Relaxed structures: WPtNi

In WPtNi, every Ni atom was replaced by Cu, Rh or Au. Each began in the structure of WPtNi, and the atoms and the lattice relaxed within its symmetry.

WPtNi (I4mm), relaxed in optB86b-vdW (VASP):
{"group": "I4mm", "cell": {"a": 2.738, "c": 11.109}, "sites": [["Ni", "2a", 0, 0, 0.6541], ["Pt", "2a", 0, 0, 0.3221], ["W", "2a", 0, 0, 0.0007]]}

WPtNi (I4mm), relaxed in vdW-DF3-opt1 (Quantum ESPRESSO):
{"group": "I4mm", "cell": {"a": 2.728, "c": 11.07}, "sites": [["Ni", "2a", 0, 0, 0.654], ["Pt", "2a", 0, 0, 0.322], ["W", "2a", 0, 0, 0.0009]]}

WPtNi (I4mm), relaxed in r2SCAN+rVV10 (our DFT code):
{"group": "I4mm", "cell": {"a": 2.72, "c": 11.056}, "sites": [["Ni", "2a", 0, 0, 0.6543], ["Pt", "2a", 0, 0, 0.3217], ["W", "2a", 0, 0, 0.001]]}

WPtNi (I4mm), relaxed in HSEsol (our DFT code):
{"group": "I4mm", "cell": {"a": 2.7, "c": 10.985}, "sites": [["Ni", "2a", 0, 0, 0.6546], ["Pt", "2a", 0, 0, 0.3213], ["W", "2a", 0, 0, 0.001]]}

WPtNi (I4mm), relaxed in HSE06 (our DFT code):
{"group": "I4mm", "cell": {"a": 2.717, "c": 11.092}, "sites": [["Ni", "2a", 0, 0, 0.6543], ["Pt", "2a", 0, 0, 0.3219], ["W", "2a", 0, 0, 0.0007]]}

WPtNi (I4mm), relaxed in WC (SIESTA):
{"group": "I4mm", "cell": {"a": 2.725, "c": 11.078}, "sites": [["Ni", "2a", 0, 0, 0.6542], ["Pt", "2a", 0, 0, 0.3221], ["W", "2a", 0, 0, 0.0005]]}

WPtCu (I4mm), relaxed in PBEsol (our DFT code) (doubtful: two programs disagree under PBEsol):
{"group": "I4mm", "cell": {"a": 2.735, "c": 11.171}, "sites": [["Cu", "2a", 0, 0, 0.6582], ["Pt", "2a", 0, 0, 0.3226], ["W", "2a", 0, 0, 0.9961]]}

WPtCu (I4mm), relaxed in vdW-DF3-opt1 (Quantum ESPRESSO):
{"group": "I4mm", "cell": {"a": 2.744, "c": 11.187}, "sites": [["Cu", "2a", 0, 0, 0.6581], ["Pt", "2a", 0, 0, 0.3224], ["W", "2a", 0, 0, 0.9964]]}

WPtCu (I4mm), relaxed in r2SCAN+rVV10 (our DFT code):
{"group": "I4mm", "cell": {"a": 2.737, "c": 11.185}, "sites": [["Cu", "2a", 0, 0, 0.6585], ["Pt", "2a", 0, 0, 0.3221], ["W", "2a", 0, 0, 0.9964]]}

WPtCu (I4mm), relaxed in HSEsol (our DFT code):
{"group": "I4mm", "cell": {"a": 2.719, "c": 11.165}, "sites": [["Cu", "2a", 0, 0, 0.6588], ["Pt", "2a", 0, 0, 0.3227], ["W", "2a", 0, 0, 0.9955]]}

WPtCu (I4mm), relaxed in HSE06 (our DFT code):
{"group": "I4mm", "cell": {"a": 2.737, "c": 11.293}, "sites": [["Cu", "2a", 0, 0, 0.6586], ["Pt", "2a", 0, 0, 0.3234], ["W", "2a", 0, 0, 0.9949]]}

WPtRh (I4mm), relaxed in optB86b-vdW (VASP):
{"group": "I4mm", "cell": {"a": 2.773, "c": 11.665}, "sites": [["Pt", "2a", 0, 0, 0.3296], ["Rh", "2a", 0, 0, 0.651], ["W", "2a", 0, 0, 0.9962]]}

WPtRh (I4mm), relaxed in vdW-DF3-opt1 (Quantum ESPRESSO):
{"group": "I4mm", "cell": {"a": 2.765, "c": 11.64}, "sites": [["Pt", "2a", 0, 0, 0.3296], ["Rh", "2a", 0, 0, 0.6511], ["W", "2a", 0, 0, 0.9961]]}

WPtRh (I4mm), relaxed in r2SCAN+rVV10 (our DFT code):
{"group": "I4mm", "cell": {"a": 2.757, "c": 11.625}, "sites": [["Pt", "2a", 0, 0, 0.3297], ["Rh", "2a", 0, 0, 0.651], ["W", "2a", 0, 0, 0.9962]]}

WPtRh (I4mm), relaxed in HSEsol (our DFT code):
{"group": "I4mm", "cell": {"a": 2.732, "c": 11.558}, "sites": [["Pt", "2a", 0, 0, 0.3295], ["Rh", "2a", 0, 0, 0.6509], ["W", "2a", 0, 0, 0.9965]]}

WPtRh (I4mm), relaxed in HSE06 (our DFT code):
{"group": "I4mm", "cell": {"a": 2.751, "c": 11.64}, "sites": [["Pt", "2a", 0, 0, 0.33], ["Rh", "2a", 0, 0, 0.6504], ["W", "2a", 0, 0, 0.9965]]}

WPtRh (I4mm), relaxed in WC (SIESTA):
{"group": "I4mm", "cell": {"a": 2.76, "c": 11.636}, "sites": [["Pt", "2a", 0, 0, 0.3293], ["Rh", "2a", 0, 0, 0.6517], ["W", "2a", 0, 0, 0.9959]]}

WPtAu (I4mm), relaxed in PBEsol (our DFT code):
{"group": "I4mm", "cell": {"a": 2.799, "c": 12.045}, "sites": [["Au", "2a", 0, 0, 0.6546], ["Pt", "2a", 0, 0, 0.3353], ["W", "2a", 0, 0, 0.987]]}

WPtAu (I4mm), relaxed in vdW-DF3-opt1 (Quantum ESPRESSO):
{"group": "I4mm", "cell": {"a": 2.81, "c": 12.091}, "sites": [["Au", "2a", 0, 0, 0.6547], ["Pt", "2a", 0, 0, 0.3353], ["W", "2a", 0, 0, 0.9869]]}

WPtAu (I4mm), relaxed in r2SCAN+rVV10 (our DFT code):
{"group": "I4mm", "cell": {"a": 2.802, "c": 12.093}, "sites": [["Au", "2a", 0, 0, 0.6547], ["Pt", "2a", 0, 0, 0.3353], ["W", "2a", 0, 0, 0.9869]]}

WPtAu (I4mm), relaxed in HSEsol (our DFT code):
{"group": "I4mm", "cell": {"a": 2.789, "c": 11.992}, "sites": [["Au", "2a", 0, 0, 0.6548], ["Pt", "2a", 0, 0, 0.3355], ["W", "2a", 0, 0, 0.9867]]}

WPtAu (I4mm), relaxed in HSE06 (our DFT code):
{"group": "I4mm", "cell": {"a": 2.809, "c": 12.094}, "sites": [["Au", "2a", 0, 0, 0.6545], ["Pt", "2a", 0, 0, 0.336], ["W", "2a", 0, 0, 0.9863]]}

WPtAu (I4mm), held on the lattice of WPtNi, relaxed in r2SCAN (our DFT code):
{"group": "I4mm", "cell": {"a": 2.728, "c": 11.1}, "sites": [["Au", "2a", 0, 0, 0.6567], ["Pt", "2a", 0, 0, 0.3312], ["W", "2a", 0, 0, 0.989]]}

WPtAu (I4mm), held on the lattice of WPtNi, relaxed in PBEsol (our DFT code):
{"group": "I4mm", "cell": {"a": 2.719, "c": 11.047}, "sites": [["Au", "2a", 0, 0, 0.6567], ["Pt", "2a", 0, 0, 0.3311], ["W", "2a", 0, 0, 0.9892]]}

WPtAu (I4mm), held on the lattice of WPtNi, relaxed in vdW-DF3-opt1 (Quantum ESPRESSO):
{"group": "I4mm", "cell": {"a": 2.727, "c": 11.071}, "sites": [["Au", "2a", 0, 0, 0.6568], ["Pt", "2a", 0, 0, 0.331], ["W", "2a", 0, 0, 0.9891]]}

WPtAu (I4mm), held on the lattice of WPtNi, relaxed in r2SCAN+rVV10 (our DFT code):
{"group": "I4mm", "cell": {"a": 2.72, "c": 11.058}, "sites": [["Au", "2a", 0, 0, 0.6568], ["Pt", "2a", 0, 0, 0.331], ["W", "2a", 0, 0, 0.9891]]}

WPtAu (I4mm), held on the lattice of WPtNi, relaxed in HSEsol (our DFT code):
{"group": "I4mm", "cell": {"a": 2.699, "c": 10.988}, "sites": [["Au", "2a", 0, 0, 0.6568], ["Pt", "2a", 0, 0, 0.3311], ["W", "2a", 0, 0, 0.9891]]}

WPtAu (I4mm), held on the lattice of WPtNi, relaxed in HSE06 (our DFT code):
{"group": "I4mm", "cell": {"a": 2.717, "c": 11.093}, "sites": [["Au", "2a", 0, 0, 0.6567], ["Pt", "2a", 0, 0, 0.3313], ["W", "2a", 0, 0, 0.9889]]}
